Relaxed structures: Mo2GaC

In Mo2GaC, one Ga atom in 8 was replaced by Ge, Cd or Sn. All runs used one cell of 32 atoms, in which the atoms and the lattice relaxed.

Mo2GaC (P63/mmc), relaxed in r2SCAN+D3(BJ):
{"group": "P6_3/mmc", "cell": {"a": 3.039, "c": 13.055}, "sites": [["C", "2a", 0, 0, 0], ["Ga", "2d", "1/3", "2/3", 0.75], ["Mo", "4f", "1/3", "2/3", 0.0897]]}

Ge substituting for Ga in Mo2GaC (P63/mmc), 1 in 8, relaxed in r2SCAN:
{"group": "P-6m2", "cell": {"a": 6.145, "c": 12.97}, "sites": [["C", "2h", "1/3", "2/3", 0.2451], ["C", "6n", 0.3334, 0.1667, 0.2507], ["Ga", "1f", "2/3", "1/3", 0.5], ["Ga", "3j", 0.502, 0.0039, 0], ["Ga", "3k", 0.1688, 0.3376, 0.5], ["Ge", "1a", 0, 0, 0], ["Mo", "2g", 0, 0, 0.3404], ["Mo", "2i", "2/3", "1/3", 0.162], ["Mo", "6n", 0.0042, 0.5021, 0.337], ["Mo", "6n", 0.1629, 0.3258, 0.1594]]}

Ge substituting for Ga in Mo2GaC (P63/mmc), 1 in 8, relaxed in PBEsol:
{"group": "P-6m2", "cell": {"a": 6.091, "c": 12.972}, "sites": [["C", "2h", "1/3", "2/3", 0.2459], ["C", "6n", 0.3335, 0.1668, 0.2504], ["Ga", "1f", "2/3", "1/3", 0.5], ["Ga", "3j", 0.5015, 0.003, 0], ["Ga", "3k", 0.168, 0.336, 0.5], ["Ge", "1a", 0, 0, 0], ["Mo", "2g", 0, 0, 0.3396], ["Mo", "2i", "2/3", "1/3", 0.1617], ["Mo", "6n", 0.0033, 0.5016, 0.3373], ["Mo", "6n", 0.1635, 0.3269, 0.1597]]}

Ge substituting for Ga in Mo2GaC (P63/mmc), 1 in 8, relaxed in r2SCAN+D3(BJ):
{"group": "P-6m2", "cell": {"a": 6.111, "c": 12.935}, "sites": [["C", "2h", "1/3", "2/3", 0.2453], ["C", "6n", 0.3334, 0.1667, 0.2506], ["Ga", "1f", "2/3", "1/3", 0.5], ["Ga", "3j", 0.5016, 0.0032, 0], ["Ga", "3k", 0.1686, 0.3373, 0.5], ["Ge", "1a", 0, 0, 0], ["Mo", "2g", 0, 0, 0.341], ["Mo", "2i", "2/3", "1/3", 0.1612], ["Mo", "6n", 0.0039, 0.5019, 0.3377], ["Mo", "6n", 0.163, 0.3259, 0.1589]]}

Ge substituting for Ga in Mo2GaC (P63/mmc), 1 in 8, relaxed in HSE06:
{"group": "P-6m2", "cell": {"a": 6.109, "c": 12.952}, "sites": [["C", "2h", "1/3", "2/3", 0.2443], ["C", "6n", 0.3339, 0.167, 0.2508], ["Ga", "1f", "2/3", "1/3", 0.5], ["Ga", "3j", 0.5013, 0.0027, 0], ["Ga", "3k", 0.169, 0.3381, 0.5], ["Ge", "1a", 0, 0, 0], ["Mo", "2g", 0, 0, 0.3394], ["Mo", "2i", "2/3", "1/3", 0.1626], ["Mo", "6n", 0.005, 0.5025, 0.3357], ["Mo", "6n", 0.1624, 0.3247, 0.1603]]}

Cd substituting for Ga in Mo2GaC (P63/mmc), 1 in 8, relaxed in r2SCAN:
{"group": "P-6m2", "cell": {"a": 6.108, "c": 13.239}, "sites": [["C", "2h", "1/3", "2/3", 0.258], ["C", "6n", 0.3348, 0.1674, 0.2512], ["Cd", "1a", 0, 0, 0], ["Ga", "1f", "2/3", "1/3", 0.5], ["Ga", "3j", 0.008, 0.504, 0], ["Ga", "3k", 0.1645, 0.3291, 0.5], ["Mo", "2g", 0, 0, 0.3389], ["Mo", "2i", "2/3", "1/3", 0.1604], ["Mo", "6n", 0.172, 0.344, 0.1672], ["Mo", "6n", 0.5022, 0.0043, 0.3427]]}

Cd substituting for Ga in Mo2GaC (P63/mmc), 1 in 8, relaxed in PBEsol:
{"group": "P-6m2", "cell": {"a": 6.06, "c": 13.217}, "sites": [["C", "2h", "1/3", "2/3", 0.2569], ["C", "6n", 0.3348, 0.1674, 0.2513], ["Cd", "1a", 0, 0, 0], ["Ga", "1f", "2/3", "1/3", 0.5], ["Ga", "3j", 0.0061, 0.503, 0], ["Ga", "3k", 0.1652, 0.3304, 0.5], ["Mo", "2g", 0, 0, 0.3391], ["Mo", "2i", "2/3", "1/3", 0.1609], ["Mo", "6n", 0.1711, 0.3423, 0.1667], ["Mo", "6n", 0.5018, 0.0036, 0.3422]]}

Cd substituting for Ga in Mo2GaC (P63/mmc), 1 in 8, relaxed in r2SCAN+D3(BJ):
{"group": "P-6m2", "cell": {"a": 6.074, "c": 13.207}, "sites": [["C", "2h", "1/3", "2/3", 0.2578], ["C", "6n", 0.335, 0.1675, 0.2512], ["Cd", "1a", 0, 0, 0], ["Ga", "1f", "2/3", "1/3", 0.5], ["Ga", "3j", 0.0079, 0.504, 0], ["Ga", "3k", 0.1646, 0.3292, 0.5], ["Mo", "2g", 0, 0, 0.3394], ["Mo", "2i", "2/3", "1/3", 0.1597], ["Mo", "6n", 0.1719, 0.3438, 0.1666], ["Mo", "6n", 0.502, 0.004, 0.3432]]}

Cd substituting for Ga in Mo2GaC (P63/mmc), 1 in 8, relaxed in HSE06:
{"group": "P-6m2", "cell": {"a": 6.076, "c": 13.215}, "sites": [["C", "2h", "1/3", "2/3", 0.2578], ["C", "6n", 0.3342, 0.1671, 0.2515], ["Cd", "1a", 0, 0, 0], ["Ga", "1f", "2/3", "1/3", 0.5], ["Ga", "3j", 0.0061, 0.503, 0], ["Ga", "3k", 0.1647, 0.3293, 0.5], ["Mo", "2g", 0, 0, 0.3383], ["Mo", "2i", "2/3", "1/3", 0.1623], ["Mo", "6n", 0.1719, 0.3438, 0.1682], ["Mo", "6n", 0.5019, 0.0038, 0.3417]]}

Sn substituting for Ga in Mo2GaC (P63/mmc), 1 in 8, relaxed in r2SCAN:
{"group": "P-6m2", "cell": {"a": 6.154, "c": 13.116}, "sites": [["C", "2h", "1/3", "2/3", 0.2558], ["C", "6n", 0.3348, 0.1674, 0.2515], ["Ga", "1f", "2/3", "1/3", 0.5], ["Ga", "3j", 0.0062, 0.5031, 0], ["Ga", "3k", 0.1651, 0.3303, 0.5], ["Mo", "2g", 0, 0, 0.3389], ["Mo", "2i", "2/3", "1/3", 0.1616], ["Mo", "6n", 0.1694, 0.3388, 0.1662], ["Mo", "6n", 0.5018, 0.0036, 0.3407], ["Sn", "1a", 0, 0, 0]]}

Sn substituting for Ga in Mo2GaC (P63/mmc), 1 in 8, relaxed in PBEsol:
{"group": "P-6m2", "cell": {"a": 6.103, "c": 13.104}, "sites": [["C", "2h", "1/3", "2/3", 0.255], ["C", "6n", 0.3346, 0.1673, 0.2516], ["Ga", "1f", "2/3", "1/3", 0.5], ["Ga", "3j", 0.0046, 0.5023, 0], ["Ga", "3k", 0.1657, 0.3313, 0.5], ["Mo", "2g", 0, 0, 0.339], ["Mo", "2i", "2/3", "1/3", 0.1621], ["Mo", "6n", 0.1689, 0.3379, 0.1658], ["Mo", "6n", 0.5014, 0.0029, 0.3404], ["Sn", "1a", 0, 0, 0]]}

Sn substituting for Ga in Mo2GaC (P63/mmc), 1 in 8, relaxed in r2SCAN+D3(BJ):
{"group": "P-6m2", "cell": {"a": 6.119, "c": 13.082}, "sites": [["C", "2h", "1/3", "2/3", 0.2559], ["C", "6n", 0.3349, 0.1675, 0.2514], ["Ga", "1f", "2/3", "1/3", 0.5], ["Ga", "3j", 0.0064, 0.5032, 0], ["Ga", "3k", 0.1652, 0.3303, 0.5], ["Mo", "2g", 0, 0, 0.3393], ["Mo", "2i", "2/3", "1/3", 0.1608], ["Mo", "6n", 0.1695, 0.3391, 0.1656], ["Mo", "6n", 0.5018, 0.0037, 0.3413], ["Sn", "1a", 0, 0, 0]]}

Sn substituting for Ga in Mo2GaC (P63/mmc), 1 in 8, relaxed in HSE06:
{"group": "P-6m2", "cell": {"a": 6.118, "c": 13.096}, "sites": [["C", "2h", "1/3", "2/3", 0.2552], ["C", "6n", 0.3345, 0.1672, 0.2514], ["Ga", "1f", "2/3", "1/3", 0.5], ["Ga", "3j", 0.0054, 0.5027, 0], ["Ga", "3k", 0.1654, 0.3308, 0.5], ["Mo", "2g", 0, 0, 0.3379], ["Mo", "2i", "2/3", "1/3", 0.1629], ["Mo", "6n", 0.169, 0.338, 0.1668], ["Mo", "6n", 0.5017, 0.0033, 0.3394], ["Sn", "1a", 0, 0, 0]]}
